Relaxed structures: UReB3

In UReB3, one U atom in 12 was replaced by Sc or Zr. All runs used one cell of 60 atoms, in which the atoms and the lattice relaxed.

UReB3 (P63/mmc), relaxed in r2SCAN:
{"group": "P6_3/mmc", "cell": {"a": 5.061, "c": 5.097}, "sites": [["B", "6h", 0.2198, 0.4395, 0.75], ["Re", "2a", 0, 0, 0], ["U", "2c", "1/3", "2/3", 0.25]]}

UReB3 (P63/mmc), relaxed in PBEsol:
{"group": "P6_3/mmc", "cell": {"a": 5.039, "c": 5.056}, "sites": [["B", "6h", 0.2193, 0.4385, 0.25], ["Re", "2a", 0, 0, 0], ["U", "2d", "1/3", "2/3", 0.75]]}

Sc substituting for U in UReB3 (P63/mmc), 1 in 12, relaxed in r2SCAN:
{"group": "P-62m", "cell": {"a": 8.758, "c": 10.173}, "sites": [["B", "3f", 0, 0.5536, 0], ["B", "3g", 0, 0.5555, 0.5], ["B", "6i", 0, 0.1134, 0.2503], ["B", "6j", 0.1136, 0.7806, 0], ["B", "6k", 0.1131, 0.7829, 0.5], ["B", "12l", 0.2195, 0.5531, 0.25], ["Re", "6i", 0, 0.3338, 0.1248], ["Re", "6i", 0, 0.3342, 0.3753], ["Sc", "1b", 0, 0, 0.5], ["U", "1a", 0, 0, 0], ["U", "2c", "1/3", "2/3", 0], ["U", "2d", "1/3", "2/3", 0.5], ["U", "6i", 0, 0.6681, 0.252]]}

Sc substituting for U in UReB3 (P63/mmc), 1 in 12, relaxed in PBEsol:
{"group": "P-62m", "cell": {"a": 8.719, "c": 10.095}, "sites": [["B", "3f", 0, 0.5531, 0], ["B", "3g", 0, 0.5552, 0.5], ["B", "6i", 0, 0.114, 0.25], ["B", "6j", 0.1141, 0.7811, 0], ["B", "6k", 0.1138, 0.7835, 0.5], ["B", "12l", 0.219, 0.5526, 0.25], ["Re", "6i", 0, 0.3339, 0.1248], ["Re", "6i", 0, 0.3341, 0.3753], ["Sc", "1b", 0, 0, 0.5], ["U", "1a", 0, 0, 0], ["U", "2c", "1/3", "2/3", 0], ["U", "2d", "1/3", "2/3", 0.5], ["U", "6i", 0, 0.668, 0.2516]]}

Zr substituting for U in UReB3 (P63/mmc), 1 in 12, relaxed in r2SCAN:
{"group": "P-62m", "cell": {"a": 8.759, "c": 10.176}, "sites": [["B", "3f", 0, 0.5536, 0], ["B", "3g", 0, 0.5556, 0.5], ["B", "6i", 0, 0.1134, 0.2502], ["B", "6j", 0.1136, 0.7806, 0], ["B", "6k", 0.1134, 0.7827, 0.5], ["B", "12l", 0.2196, 0.5532, 0.2502], ["Re", "6i", 0, 0.3338, 0.1248], ["Re", "6i", 0, 0.3343, 0.3753], ["U", "1a", 0, 0, 0], ["U", "2c", "1/3", "2/3", 0], ["U", "2d", "1/3", "2/3", 0.5], ["U", "6i", 0, 0.6677, 0.2514], ["Zr", "1b", 0, 0, 0.5]]}

Zr substituting for U in UReB3 (P63/mmc), 1 in 12, relaxed in PBEsol:
{"group": "P-62m", "cell": {"a": 8.72, "c": 10.096}, "sites": [["B", "3f", 0, 0.5531, 0], ["B", "3g", 0, 0.5551, 0.5], ["B", "6i", 0, 0.1139, 0.25], ["B", "6j", 0.1141, 0.7811, 0], ["B", "6k", 0.114, 0.7832, 0.5], ["B", "12l", 0.219, 0.5527, 0.2502], ["Re", "6i", 0, 0.3339, 0.1248], ["Re", "6i", 0, 0.3342, 0.3753], ["U", "1a", 0, 0, 0], ["U", "2c", "1/3", "2/3", 0], ["U", "2d", "1/3", "2/3", 0.5], ["U", "6i", 0, 0.6677, 0.2511], ["Zr", "1b", 0, 0, 0.5]]}
